Relaxed structures: PtNi2

Biaxial strain was applied to PtNi2 in the (001) plane. Positive strain is tensile. Indices refer to the conventional cell of the ordered crystal (P2/m). On the cubic axes of the simpler crystal in which Ni and Pt aren't told apart, (001) is of the type {111}. The atoms and the rest of the lattice relaxed, so that the only stress is the imposed one.

PtNi2 (P2/m), +0.5% biaxial strain in the (001) plane, spin-polarized, relaxed in PBEsol (VASP):
{"group": "P2/m", "cell": {"a": 4.42, "b": 2.648, "c": 6.252, "beta": 92.06}, "sites": [["Ni", "1f", 0, 0.5, 0.5], ["Ni", "1g", 0.5, 0, 0.5], ["Ni", "2m", 0.1739, 0, 0.8216], ["Pt", "2n", 0.3206, 0.5, 0.1718]]}

PtNi2 (P2/m), +1% biaxial strain in the (001) plane, spin-polarized, relaxed in PBEsol (VASP):
{"group": "P2/m", "cell": {"a": 4.442, "b": 2.661, "c": 6.23, "beta": 92.03}, "sites": [["Ni", "1f", 0, 0.5, 0.5], ["Ni", "1g", 0.5, 0, 0.5], ["Ni", "2m", 0.1735, 0, 0.8217], ["Pt", "2n", 0.3207, 0.5, 0.1718]]}

PtNi2 (P2/m), +1.5% biaxial strain in the (001) plane, spin-polarized, relaxed in PBEsol (VASP):
{"group": "P2/m", "cell": {"a": 4.464, "b": 2.675, "c": 6.208, "beta": 92.02}, "sites": [["Ni", "1f", 0, 0.5, 0.5], ["Ni", "1g", 0.5, 0, 0.5], ["Ni", "2m", 0.1731, 0, 0.8218], ["Pt", "2n", 0.3207, 0.5, 0.1718]]}

PtNi2 (P2/m), +1.5% biaxial strain in the (001) plane, other dimensions held, spin-polarized, relaxed in PBEsol (VASP):
{"group": "P2/m", "cell": {"a": 4.464, "b": 2.675, "c": 6.274, "beta": 92.12}, "sites": [["Ni", "1f", 0, 0.5, 0.5], ["Ni", "1g", 0.5, 0, 0.5], ["Ni", "2m", 0.1734, 0, 0.8222], ["Pt", "2n", 0.321, 0.5, 0.1721]]}
